Relaxed structures: AgCrS2

Films of AgCrS2 with (11-20) faces were cut to different thicknesses. Each has the bulk's composition, and bare surfaces. The in-plane lattice was held at the bulk's, and all atoms relaxed.

The (11-20) surface of AgCrS2 (R3m), 3.5 Å film, spin-polarized, relaxed in PBE (Quantum ESPRESSO):
8
Lattice="7.0956 -0.0007 0 -1.7739 5.8843 0 0 0 14.771" pbc="T T F"
S 0.928 1.789 6.307
S 4.463 4.106 6.438
Cr -0.832 2.958 7.298
Ag 2.138 3.864 7.257
Cr 0.055 0.016 7.473
Ag 3.025 0.922 7.514
S 5.35 1.164 8.333
S 0.041 4.731 8.464

The (11-20) surface of AgCrS2 (R3m), 5.3 Å film, spin-polarized, relaxed in PBE (Quantum ESPRESSO):
12
Lattice="7.0956 -0.0007 0 -1.7739 5.8843 0 0 0 16.542" pbc="T T F"
S 0.822 1.564 6.373
S 4.518 4.586 6.431
Ag 2.472 3.355 6.657
Cr -0.915 3.043 6.775
Cr 7.066 0.084 8.271
Ag 2.76 1.052 8.271
S 5.204 1.551 8.271
S 0.138 4.483 8.271
Cr -0.915 3.043 9.767
Ag 2.472 3.355 9.885
S 4.518 4.586 10.111
S 0.822 1.564 10.169

The (11-20) surface of AgCrS2 (R3m), 7.1 Å film, spin-polarized, relaxed in PBE (Quantum ESPRESSO):
16
Lattice="7.0956 -0.0007 0 -1.7739 5.8843 0 0 0 18.313" pbc="T T F"
S 0.867 1.531 6.389
S 4.512 4.543 6.422
Ag 2.454 3.359 6.714
Cr -0.895 3.005 6.792
Cr 7.068 0.081 8.181
Ag 2.901 0.986 8.194
S 0.089 4.417 8.296
S 5.267 1.628 8.362
S 0.976 1.475 10.017
S 4.38 4.57 9.951
Cr 6.181 3.023 10.132
Ag 2.014 3.928 10.119
Cr -0.008 0.063 11.521
Ag 3.341 0.416 11.599
S 5.399 1.601 11.891
S -0.02 4.473 11.924
